Crystal record: Au8SiGe3S12 (P1)

Au8SiGe3S12 was modelled from Ag2SiS3 (P21/c) by replacing 75% of the Si by Ge in an ordered pattern, then replacing Ag by Au.

The geometry is from r2SCAN (VASP, 500 eV cutoff). Single-point runs followed with the hybrid HSE06 (VASP).

Computing times, on virtual CPUs of a shared Intel Xeon server
Method | k-points | One run
r2SCAN (VASP) | 4×3×2 | not given
r2SCAN (GPAW) | 4×3×2 | 24 min on 8 CPUs
OFR2 (VASP) | 4×3×2 | not given
HSE06 (VASP) | 2×2×1 | not given
One run is the wall time to compute the 24-atom cell from scratch, at fixed geometry with those k-points, plus any analysis of its bands, orbitals and charges, which differs between methods.

An atom moved by 1.3 Å as the cell relaxed, so its bonds may not be those that it was built with. The cell's proportions changed by 30% as it relaxed. The formation energy's elemental references include the S8 molecule.

The crystal is triclinic (P1). Its primitive cell in POSCAR format:
Au8SiGe3S12
1.0
6.1708 -0.011 -0.0946
-0.0068 8.0047 0.0216
-6.0383 0.032 11.7498
Ge Si S Au
3 1 12 8
Direct
0.3647 0.1602 0.0004
0.6353 0.8395 0.0007
0.6305 0.658 0.5004
0.3698 0.3419 0.4994
0.0734 0.2983 0.8545
0.9277 0.7004 0.1455
0.9212 0.7967 0.6452
0.09 0.2108 0.3605
0.2755 0.6049 0.5084
0.7099 0.3802 0.4896
0.7198 0.1177 0.9897
0.281 0.8819 0.0121
0.4475 0.2366 0.6593
0.5473 0.7696 0.3339
0.5476 0.7335 0.833
0.4537 0.2662 0.1683
0.9482 0.7699 0.837
0.0525 0.2323 0.1628
0.059 0.2643 0.6658
0.9408 0.7334 0.3336
0.3378 0.9931 0.3592
0.6657 0.012 0.6407
0.6705 0.4878 0.1453
0.3306 0.5109 0.8549

Method | Band gap (eV) | Formation energy (eV/atom) | Volume per atom (Å³) | Harmonic-mean electron mass (m_e)
r2SCAN | 1.55 | −0.207 | 23.99 | 1.079
HSE06 | 2.24 | n/a | n/a | n/a

In r2SCAN the gap is indirect; the valence edge is mainly Au d and S p; the conduction edge is mainly S p and Ge s. The machine-learned potential SevenNet-l3i5+D3(BJ) has no result, as it relaxes the crystal to another structure.